Relaxed structures: Fe3Co7

The amount of Ru in Fe3Co7 was varied, by putting it in place of one Fe atom (site 1 of 2) in cells of 30 and 20 atoms. In each cell the atoms and the lattice relaxed.

Ru substituting for Fe (site 1 of 2) in Fe3Co7 (P-6m2), 11.1% Ru, spin-polarized, relaxed in r2SCAN:
{"group": "P31m", "cell": {"a": 4.301, "c": 20.955}, "sites": [["Co", "1a", 0, 0, 0.402], ["Co", "1a", 0, 0, 0.5989], ["Co", "2b", "1/3", "2/3", 0.4054], ["Co", "2b", "1/3", "2/3", 0.5967], ["Co", "3c", 0, 0.6583, 0.1016], ["Co", "3c", 0, 0.6639, 0.3091], ["Co", "3c", 0, 0.6652, 0.6918], ["Co", "3c", 0, 0.6687, 0.5], ["Co", "3c", 0, 0.6722, 0.8968], ["Fe", "1a", 0, 0, 0.0034], ["Fe", "1a", 0, 0, 0.7932], ["Fe", "2b", "1/3", "2/3", 0.2058], ["Fe", "2b", "1/3", "2/3", 0.7943], ["Fe", "2b", "1/3", "2/3", 0.9975], ["Ru", "1a", 0, 0, 0.2053]]}

Ru substituting for Fe (site 1 of 2) in Fe3Co7 (P-6m2), 11.1% Ru, spin-polarized, relaxed in PBEsol (doubtful):
{"group": "P31m", "cell": {"a": 4.258, "c": 19.853}, "sites": [["Co", "1a", 0, 0, 0.4007], ["Co", "1a", 0, 0, 0.6001], ["Co", "2b", "1/3", "2/3", 0.4005], ["Co", "2b", "1/3", "2/3", 0.6003], ["Co", "3c", 0, 0.663, 0.3002], ["Co", "3c", 0, 0.663, 0.0973], ["Co", "3c", 0, 0.6663, 0.902], ["Co", "3c", 0, 0.6666, 0.4998], ["Co", "3c", 0, 0.6668, 0.6994], ["Fe", "1a", 0, 0, 0.8028], ["Fe", "1a", 0, 0, 0.9998], ["Fe", "2b", "1/3", "2/3", 0.1985], ["Fe", "2b", "1/3", "2/3", 0.8026], ["Fe", "2b", "1/3", "2/3", 0.9992], ["Ru", "1a", 0, 0, 0.198]]}
